Relaxed structures: In2Al4P3Sb3

In In2Al4P3Sb3, one In atom in 8 (next to 3 P and 1 Sb) was replaced by Si, Zn or Cd. All runs used one cell of 48 atoms, in which the atoms and the lattice relaxed.

In2Al4P3Sb3 (P3m1), relaxed in PBEsol (our DFT code):
{"group": "P3m1", "cell": {"a": 4.197, "c": 20.646}, "sites": [["Al", "1a", 0, 0, 0.9942], ["Al", "1b", "1/3", "2/3", 0.1401], ["Al", "1b", "1/3", "2/3", 0.6727], ["Al", "1c", "2/3", "1/3", 0.8486], ["In", "1a", 0, 0, 0.5189], ["In", "1c", "2/3", "1/3", 0.3222], ["P", "1a", 0, 0, 0.8793], ["P", "1b", "1/3", "2/3", 0.0256], ["P", "1b", "1/3", "2/3", 0.5583], ["Sb", "1a", 0, 0, 0.3826], ["Sb", "1c", "2/3", "1/3", 0.1877], ["Sb", "1c", "2/3", "1/3", 0.7198]]}

In2Al4P3Sb3 (P3m1), relaxed in SOGGA11 (VASP):
{"group": "P3m1", "cell": {"a": 4.195, "c": 20.811}, "sites": [["Al", "1a", 0, 0, 0.3251], ["Al", "1a", 0, 0, 0.8643], ["Al", "1b", "1/3", "2/3", 0.0064], ["Al", "1c", "2/3", "1/3", 0.1487], ["In", "1b", "1/3", "2/3", 0.4794], ["In", "1c", "2/3", "1/3", 0.6809], ["P", "1a", 0, 0, 0.4382], ["P", "1a", 0, 0, 0.9775], ["P", "1b", "1/3", "2/3", 0.1201], ["Sb", "1b", "1/3", "2/3", 0.6162], ["Sb", "1c", "2/3", "1/3", 0.2773], ["Sb", "1c", "2/3", "1/3", 0.816]]}

In2Al4P3Sb3 (P3m1), relaxed in r2SCAN0 (our DFT code):
{"group": "P3m1", "cell": {"a": 4.186, "c": 20.608}, "sites": [["Al", "1a", 0, 0, 0.3283], ["Al", "1a", 0, 0, 0.8578], ["Al", "1b", "1/3", "2/3", 0.1527], ["Al", "1c", "2/3", "1/3", 0.0053], ["In", "1b", "1/3", "2/3", 0.676], ["In", "1c", "2/3", "1/3", 0.4838], ["P", "1a", 0, 0, 0.4424], ["P", "1a", 0, 0, 0.9729], ["P", "1c", "2/3", "1/3", 0.1202], ["Sb", "1b", "1/3", "2/3", 0.281], ["Sb", "1b", "1/3", "2/3", 0.8108], ["Sb", "1c", "2/3", "1/3", 0.6186]]}

In2Al4P3Sb3 (P3m1), relaxed in HSE06 (our DFT code):
{"group": "P3m1", "cell": {"a": 4.203, "c": 20.682}, "sites": [["Al", "1a", 0, 0, 0.9946], ["Al", "1b", "1/3", "2/3", 0.1419], ["Al", "1b", "1/3", "2/3", 0.6719], ["Al", "1c", "2/3", "1/3", 0.8475], ["In", "1a", 0, 0, 0.5164], ["In", "1c", "2/3", "1/3", 0.3239], ["P", "1a", 0, 0, 0.8798], ["P", "1b", "1/3", "2/3", 0.0269], ["P", "1b", "1/3", "2/3", 0.5579], ["Sb", "1a", 0, 0, 0.3814], ["Sb", "1c", "2/3", "1/3", 0.1888], ["Sb", "1c", "2/3", "1/3", 0.7191]]}

Si substituting for In (next to 3 P and 1 Sb) in In2Al4P3Sb3 (P3m1), 1 in 8, spin-polarized, relaxed in PBEsol (our DFT code):
{"group": "P3m1", "cell": {"a": 8.373, "c": 20.492}, "sites": [["Al", "1a", 0, 0, 0.9943], ["Al", "1b", "1/3", "2/3", 0.8444], ["Al", "1c", "2/3", "1/3", 0.1434], ["Al", "1c", "2/3", "1/3", 0.6724], ["Al", "3d", 0.0008, 0.5004, 0.9941], ["Al", "3d", 0.1627, 0.3255, 0.6701], ["Al", "3d", 0.1657, 0.3314, 0.1404], ["Al", "3d", 0.3329, 0.1665, 0.8493], ["In", "1b", "1/3", "2/3", 0.3206], ["In", "3d", 0.0006, 0.5003, 0.5184], ["In", "3d", 0.3278, 0.1639, 0.3264], ["P", "1a", 0, 0, 0.8789], ["P", "1c", "2/3", "1/3", 0.0271], ["P", "1c", "2/3", "1/3", 0.5577], ["P", "3d", 0.0009, 0.5005, 0.8782], ["P", "3d", 0.1541, 0.3081, 0.554], ["P", "3d", 0.1664, 0.3328, 0.0254], ["Sb", "1a", 0, 0, 0.395], ["Sb", "1b", "1/3", "2/3", 0.1861], ["Sb", "1b", "1/3", "2/3", 0.7122], ["Sb", "3d", 0.0029, 0.5015, 0.3823], ["Sb", "3d", 0.3307, 0.1654, 0.1904], ["Sb", "3d", 0.334, 0.167, 0.72], ["Si", "1a", 0, 0, 0.5212]]}

Si substituting for In (next to 3 P and 1 Sb) in In2Al4P3Sb3 (P3m1), 1 in 8, spin-polarized, relaxed in SOGGA11 (VASP):
{"group": "P3m1", "cell": {"a": 8.36, "c": 20.663}, "sites": [["Al", "1a", 0, 0, 0.9933], ["Al", "1b", "1/3", "2/3", 0.8456], ["Al", "1c", "2/3", "1/3", 0.1382], ["Al", "1c", "2/3", "1/3", 0.6746], ["Al", "3d", 0.0009, 0.5004, 0.9938], ["Al", "3d", 0.1615, 0.3231, 0.6714], ["Al", "3d", 0.1644, 0.3287, 0.1362], ["Al", "3d", 0.3331, 0.1666, 0.852], ["In", "1b", "1/3", "2/3", 0.3149], ["In", "3d", 0.0015, 0.5007, 0.521], ["In", "3d", 0.3276, 0.1638, 0.3242], ["P", "1a", 0, 0, 0.8793], ["P", "1c", "2/3", "1/3", 0.0236], ["P", "1c", "2/3", "1/3", 0.5612], ["P", "3d", 0.0019, 0.501, 0.8789], ["P", "3d", 0.1515, 0.303, 0.5567], ["P", "3d", 0.166, 0.332, 0.0225], ["Sb", "1a", 0, 0, 0.3981], ["Sb", "1b", "1/3", "2/3", 0.1804], ["Sb", "1b", "1/3", "2/3", 0.7126], ["Sb", "3d", 0.0065, 0.5032, 0.3841], ["Sb", "3d", 0.332, 0.166, 0.1877], ["Sb", "3d", 0.3341, 0.1671, 0.7231], ["Si", "1a", 0, 0, 0.5229]]}

Si substituting for In (next to 3 P and 1 Sb) in In2Al4P3Sb3 (P3m1), 1 in 8, spin-polarized, relaxed in r2SCAN (our DFT code):
{"group": "P3m1", "cell": {"a": 8.407, "c": 20.579}, "sites": [["Al", "1a", 0, 0, 0.994], ["Al", "1b", "1/3", "2/3", 0.8441], ["Al", "1c", "2/3", "1/3", 0.1441], ["Al", "1c", "2/3", "1/3", 0.6715], ["Al", "3d", 0.0005, 0.5002, 0.9941], ["Al", "3d", 0.1632, 0.3264, 0.6696], ["Al", "3d", 0.1658, 0.3316, 0.1412], ["Al", "3d", 0.3333, 0.1666, 0.8478], ["In", "1b", "1/3", "2/3", 0.3213], ["In", "3d", 0.0015, 0.5008, 0.518], ["In", "3d", 0.3274, 0.1637, 0.327], ["P", "1a", 0, 0, 0.879], ["P", "1c", "2/3", "1/3", 0.0279], ["P", "1c", "2/3", "1/3", 0.5573], ["P", "3d", 0.0006, 0.5003, 0.8786], ["P", "3d", 0.1542, 0.3084, 0.5541], ["P", "3d", 0.1664, 0.3328, 0.0262], ["Sb", "1a", 0, 0, 0.3953], ["Sb", "1b", "1/3", "2/3", 0.1866], ["Sb", "1b", "1/3", "2/3", 0.7123], ["Sb", "3d", 0.0026, 0.5013, 0.3821], ["Sb", "3d", 0.3307, 0.1653, 0.1905], ["Sb", "3d", 0.3339, 0.1669, 0.719], ["Si", "1a", 0, 0, 0.5218]]}

Zn substituting for In (next to 3 P and 1 Sb) in In2Al4P3Sb3 (P3m1), 1 in 8, spin-polarized, relaxed in PBEsol (our DFT code):
{"group": "P3m1", "cell": {"a": 8.32, "c": 20.69}, "sites": [["Al", "1a", 0, 0, 0.9933], ["Al", "1b", "1/3", "2/3", 0.846], ["Al", "1c", "2/3", "1/3", 0.141], ["Al", "1c", "2/3", "1/3", 0.6718], ["Al", "3d", 0.1665, 0.333, 0.6693], ["Al", "3d", 0.167, 0.3339, 0.1397], ["Al", "3d", 0.3331, 0.1666, 0.8466], ["Al", "3d", 0.5001, 0.0001, 0.9932], ["In", "1b", "1/3", "2/3", 0.3235], ["In", "3d", 0.0048, 0.5024, 0.5215], ["In", "3d", 0.3201, 0.1601, 0.3227], ["P", "1a", 0, 0, 0.8791], ["P", "1c", "2/3", "1/3", 0.0263], ["P", "1c", "2/3", "1/3", 0.558], ["P", "3d", 0.1589, 0.3179, 0.5557], ["P", "3d", 0.1668, 0.3335, 0.0255], ["P", "3d", 0.5, 0, 0.8788], ["Sb", "1a", 0, 0, 0.3946], ["Sb", "1b", "1/3", "2/3", 0.189], ["Sb", "1b", "1/3", "2/3", 0.7179], ["Sb", "3d", 0.3319, 0.166, 0.7189], ["Sb", "3d", 0.332, 0.166, 0.1887], ["Sb", "3d", 0.5023, 0.0046, 0.384], ["Zn", "1a", 0, 0, 0.5259]]}

Zn substituting for In (next to 3 P and 1 Sb) in In2Al4P3Sb3 (P3m1), 1 in 8, spin-polarized, relaxed in SOGGA11 (VASP):
{"group": "P3m1", "cell": {"a": 8.333, "c": 20.854}, "sites": [["Al", "1a", 0, 0, 0.9934], ["Al", "1b", "1/3", "2/3", 0.8474], ["Al", "1c", "2/3", "1/3", 0.1363], ["Al", "1c", "2/3", "1/3", 0.675], ["Al", "3d", 0.1659, 0.3317, 0.6706], ["Al", "3d", 0.1686, 0.3371, 0.1355], ["Al", "3d", 0.3323, 0.1662, 0.8495], ["Al", "3d", 0.5003, 0.0005, 0.9924], ["In", "1b", "1/3", "2/3", 0.3237], ["In", "3d", 0.0049, 0.5024, 0.5249], ["In", "3d", 0.3202, 0.1601, 0.3186], ["P", "1a", 0, 0, 0.8803], ["P", "1c", "2/3", "1/3", 0.0231], ["P", "1c", "2/3", "1/3", 0.5623], ["P", "3d", 0.0005, 0.5002, 0.8791], ["P", "3d", 0.158, 0.316, 0.5581], ["P", "3d", 0.1671, 0.3342, 0.0227], ["Sb", "1a", 0, 0, 0.3948], ["Sb", "1b", "1/3", "2/3", 0.1883], ["Sb", "1b", "1/3", "2/3", 0.719], ["Sb", "3d", 0.3309, 0.1654, 0.7218], ["Sb", "3d", 0.3316, 0.1658, 0.1842], ["Sb", "3d", 0.5046, 0.0093, 0.3863], ["Zn", "1a", 0, 0, 0.5257]]}

Zn substituting for In (next to 3 P and 1 Sb) in In2Al4P3Sb3 (P3m1), 1 in 8, spin-polarized, relaxed in r2SCAN (our DFT code):
{"group": "P3m1", "cell": {"a": 8.352, "c": 20.776}, "sites": [["Al", "1a", 0, 0, 0.993], ["Al", "1b", "1/3", "2/3", 0.8457], ["Al", "1c", "2/3", "1/3", 0.1409], ["Al", "1c", "2/3", "1/3", 0.6719], ["Al", "3d", 0.1664, 0.3329, 0.6697], ["Al", "3d", 0.1667, 0.3334, 0.1398], ["Al", "3d", 0.3332, 0.1666, 0.8463], ["Al", "3d", 0.5, 0, 0.993], ["In", "1b", "1/3", "2/3", 0.3227], ["In", "3d", 0.0049, 0.5024, 0.5216], ["In", "3d", 0.3218, 0.1609, 0.3226], ["P", "1a", 0, 0, 0.8792], ["P", "1c", "2/3", "1/3", 0.0266], ["P", "1c", "2/3", "1/3", 0.5584], ["P", "3d", 0, 0.5, 0.879], ["P", "3d", 0.1593, 0.3186, 0.5565], ["P", "3d", 0.1667, 0.3334, 0.0259], ["Sb", "1a", 0, 0, 0.3934], ["Sb", "1b", "1/3", "2/3", 0.1882], ["Sb", "1b", "1/3", "2/3", 0.7178], ["Sb", "3d", 0.3322, 0.1661, 0.7188], ["Sb", "3d", 0.3323, 0.1662, 0.1884], ["Sb", "3d", 0.5016, 0.0032, 0.3838], ["Zn", "1a", 0, 0, 0.5259]]}

Cd substituting for In (next to 3 P and 1 Sb) in In2Al4P3Sb3 (P3m1), 1 in 8, spin-polarized, relaxed in PBEsol (our DFT code):
{"group": "P3m1", "cell": {"a": 8.351, "c": 20.743}, "sites": [["Al", "1a", 0, 0, 0.9933], ["Al", "1b", "1/3", "2/3", 0.8481], ["Al", "1c", "2/3", "1/3", 0.1394], ["Al", "1c", "2/3", "1/3", 0.6721], ["Al", "3d", 0.1672, 0.3344, 0.1395], ["Al", "3d", 0.1681, 0.3362, 0.6714], ["Al", "3d", 0.3333, 0.1667, 0.8468], ["Al", "3d", 0.5001, 0.0003, 0.9933], ["Cd", "1a", 0, 0, 0.5229], ["In", "1b", "1/3", "2/3", 0.3234], ["In", "3d", 0.0043, 0.5022, 0.5218], ["In", "3d", 0.3273, 0.1636, 0.3209], ["P", "1a", 0, 0, 0.8792], ["P", "1c", "2/3", "1/3", 0.0255], ["P", "1c", "2/3", "1/3", 0.5581], ["P", "3d", 0.1657, 0.3314, 0.5584], ["P", "3d", 0.1668, 0.3337, 0.0254], ["P", "3d", 0.5002, 0.0004, 0.8793], ["Sb", "1a", 0, 0, 0.3869], ["Sb", "1b", "1/3", "2/3", 0.189], ["Sb", "1b", "1/3", "2/3", 0.7212], ["Sb", "3d", 0.3322, 0.1661, 0.719], ["Sb", "3d", 0.3333, 0.1667, 0.1872], ["Sb", "3d", 0.5019, 0.0038, 0.3841]]}

Cd substituting for In (next to 3 P and 1 Sb) in In2Al4P3Sb3 (P3m1), 1 in 8, spin-polarized, relaxed in SOGGA11 (VASP):
{"group": "P3m1", "cell": {"a": 8.363, "c": 20.928}, "sites": [["Al", "1a", 0, 0, 0.9927], ["Al", "1b", "1/3", "2/3", 0.8507], ["Al", "1c", "2/3", "1/3", 0.134], ["Al", "1c", "2/3", "1/3", 0.6746], ["Al", "3d", 0.1681, 0.3361, 0.674], ["Al", "3d", 0.1682, 0.3365, 0.1348], ["Al", "3d", 0.3332, 0.1666, 0.8493], ["Al", "3d", 0.5001, 0.0002, 0.9918], ["Cd", "1a", 0, 0, 0.5219], ["In", "1b", "1/3", "2/3", 0.3226], ["In", "3d", 0.0051, 0.5025, 0.5256], ["In", "3d", 0.3304, 0.1652, 0.317], ["P", "1a", 0, 0, 0.8798], ["P", "1c", "2/3", "1/3", 0.0216], ["P", "1c", "2/3", "1/3", 0.562], ["P", "3d", 0.1651, 0.3301, 0.5624], ["P", "3d", 0.1672, 0.3343, 0.0222], ["P", "3d", 0.5002, 0.0004, 0.8793], ["Sb", "1a", 0, 0, 0.3855], ["Sb", "1b", "1/3", "2/3", 0.1872], ["Sb", "1b", "1/3", "2/3", 0.7243], ["Sb", "3d", 0.3322, 0.1661, 0.722], ["Sb", "3d", 0.3334, 0.1667, 0.1827], ["Sb", "3d", 0.5031, 0.0062, 0.3867]]}

Cd substituting for In (next to 3 P and 1 Sb) in In2Al4P3Sb3 (P3m1), 1 in 8, spin-polarized, relaxed in r2SCAN (our DFT code):
{"group": "P3m1", "cell": {"a": 8.383, "c": 20.833}, "sites": [["Al", "1a", 0, 0, 0.993], ["Al", "1b", "1/3", "2/3", 0.8476], ["Al", "1c", "2/3", "1/3", 0.1393], ["Al", "1c", "2/3", "1/3", 0.6722], ["Al", "3d", 0.167, 0.334, 0.1396], ["Al", "3d", 0.168, 0.3359, 0.6717], ["Al", "3d", 0.3334, 0.1667, 0.8465], ["Al", "3d", 0.5001, 0.0002, 0.993], ["Cd", "1a", 0, 0, 0.5225], ["In", "1b", "1/3", "2/3", 0.3227], ["In", "3d", 0.0045, 0.5022, 0.522], ["In", "3d", 0.3286, 0.1643, 0.3208], ["P", "1a", 0, 0, 0.8793], ["P", "1c", "2/3", "1/3", 0.0258], ["P", "1c", "2/3", "1/3", 0.5586], ["P", "3d", 0.1662, 0.3324, 0.5591], ["P", "3d", 0.1668, 0.3336, 0.0259], ["P", "3d", 0.5002, 0.0003, 0.8795], ["Sb", "1a", 0, 0, 0.3857], ["Sb", "1b", "1/3", "2/3", 0.1883], ["Sb", "1b", "1/3", "2/3", 0.721], ["Sb", "3d", 0.3325, 0.1663, 0.719], ["Sb", "3d", 0.3336, 0.1668, 0.187], ["Sb", "3d", 0.5014, 0.0028, 0.3839]]}
